Relaxed structures: PbS

In PbS, every Pb atom was replaced by Mg, Cd or Sn. Each began in the structure of PbS, and the atoms and the lattice relaxed within its symmetry.

PbS (Fm-3m), relaxed in RPBE (ABINIT):
{"group": "Fm-3m", "cell": {"a": 6.089}, "sites": [["Pb", "4a", 0, 0, 0], ["S", "4b", 0, 0, 0.5]]}

SnS (Fm-3m), unstable to distortion according to a learned potential, relaxed in r2SCAN (VASP):
{"group": "Fm-3m", "cell": {"a": 5.794}, "sites": [["S", "4b", 0, 0, 0.5], ["Sn", "4a", 0, 0, 0]]}

SnS (Fm-3m), held on the lattice of PbS, relaxed in PBEsol (GPAW):
{"group": "Fm-3m", "cell": {"a": 5.895}, "sites": [["S", "4b", 0, 0, 0.5], ["Sn", "4a", 0, 0, 0]]}

SnS (Fm-3m), held on the lattice of PbS, relaxed in PBE (CP2K):
{"group": "Fm-3m", "cell": {"a": 6.031}, "sites": [["S", "4b", 0, 0, 0.5], ["Sn", "4a", 0, 0, 0]]}
